Relaxed structures: VMoO5

In VMoO5, every O atom was replaced by S or Se. Each began in the structure of VMoO5, and the atoms and the lattice relaxed within its symmetry.

VMoS5 (I4mm), unstable to distortion according to a learned potential, relaxed in PBEsol (VASP):
{"group": "I4mm", "cell": {"a": 6.17, "c": 10.862}, "sites": [["Mo", "2a", 0, 0, 0.8001], ["S", "2a", 0, 0, 0.0015], ["S", "8c", 0.2459, 0.2459, 0.2503], ["V", "2a", 0, 0, 0.1974]]}

VMoSe5 (I4mm), unstable to distortion according to a learned potential, relaxed in PBEsol (VASP):
{"group": "I4mm", "cell": {"a": 6.49, "c": 11.589}, "sites": [["Mo", "2a", 0, 0, 0.8016], ["Se", "2a", 0, 0, 0.0016], ["Se", "8c", 0.2458, 0.2458, 0.2503], ["V", "2a", 0, 0, 0.1956]]}

VMoSe5 (I4mm), unstable to distortion according to a learned potential, relaxed in PBE (SIESTA):
{"group": "I4mm", "cell": {"a": 6.66, "c": 11.56}, "sites": [["Mo", "2a", 0, 0, 0.7981], ["Se", "2a", 0, 0, 0.0014], ["Se", "8c", 0.2462, 0.2462, 0.2504], ["V", "2a", 0, 0, 0.199]]}
